Relaxed structures: BaCaTi2O6

In BaCaTi2O6, every Ti atom was replaced by Zr, Sn or Hf. Each began in the structure of BaCaTi2O6, and the atoms and the lattice relaxed within its symmetry.

BaCaZr2O6 (Pm), held on the lattice of BaCaTi2O6, relaxed in PBEsol (VASP):
{"group": "Pm", "cell": {"a": 3.887, "b": 5.568, "c": 5.62, "beta": 90.05}, "sites": [["Ba", "1b", 0.9959, 0.5, 0.5048], ["Ca", "1a", 0.0753, 0, 0.9777], ["O", "1a", 0.9986, 0, 0.5642], ["O", "1b", 0.9986, 0.5, 0.0277], ["O", "2c", 0.456, 0.2359, 0.2402], ["O", "2c", 0.4721, 0.2518, 0.7522], ["Zr", "1a", 0.509, 0, 0.4974], ["Zr", "1b", 0.5086, 0.5, 0.0012]]}
